TiMo2W3PtAl (P1)

This crystal was modelled from TiMo5PtAl (Pmm2; itself made from Mo3Pt by substitution) by replacing 60% of the Mo by W in an ordered pattern.

How was it computed?
Structure relaxed by r2SCAN in our DFT code. Relaxed separately: the hybrid HSE06 (our DFT code) and the machine-learned potential MACE-MPA-0.

Computing times, on virtual CPUs of a shared AMD EPYC server
Method | k-points | One run
r2SCAN (our DFT code) | 7×7×7 | 3.7 min on 1 CPU
r2SCAN-L (VASP) | 7×7×7 | not given
r2SCAN+SOC (our DFT code) | 7×7×7 | 2.6 min on 4 CPUs
HSE06 (our DFT code) | 6×6×6 | 2 min on 4 CPUs
MACE-MPA-0 | n/a | under 1 s on 1 CPU
One run is the wall time to compute the 8-atom cell from scratch, at fixed geometry with those k-points, plus any analysis of its bands, orbitals and charges, which differs between methods.

HSE06 tends to make a metal's bands too wide and its moments too large, so a GGA is often nearer to measurement. The density of states is a broadened average over interpolated bands, and can be 20% or more from the value at the Fermi level itself.

Where are the atoms?
The crystal is triclinic (P1). Its primitive cell in fractional coordinates:
a, b, c = 5.007, 4.971, 4.978 Å; α, β, γ = 89.9°, 90.19°, 90.01°
Al 0.4991 0.5007 0.5039
Ti 0.0021 0.5006 0.7523
W 0.9948 0.5005 0.2551
W 0.4998 0.2518 0.0081
W 0.7509 0.001 0.4931
Mo 0.4998 0.7436 0.0048
Mo 0.2538 0.0009 0.4933
Pt 0.9998 0.0008 0.9895

What does the calculation predict?
Property | Method and value
Formation energy (eV/atom) | r2SCAN gives −0.176, HSE06 gives −0.159, MACE-MPA-0 gives −0.206
Volume per atom (Å³) | r2SCAN gives 15.49, HSE06 gives 15.36, MACE-MPA-0 gives 15.68
Bulk modulus (GPa) | r2SCAN gives 253, HSE06 gives 260, MACE-MPA-0 gives 270
Density of states within 0.4 eV of E_F (states/eV per atom) | r2SCAN gives 0.85, HSE06 gives 0.63
Shear modulus (GPa) | r2SCAN gives 110, HSE06 gives 120, MACE-MPA-0 gives 109

It has no band gap in r2SCAN, and the states at the Fermi level are mainly W d and Mo d. It has none in HSE06 either.

What is known of its stability?
At 0 K, PBEsol in our DFT code finds no imaginary vibration at the zone centre. Its r2SCAN energy of mixing from TiMo5PtAl and TiW5PtAl in the Pmm2 structure is +3 meV/atom.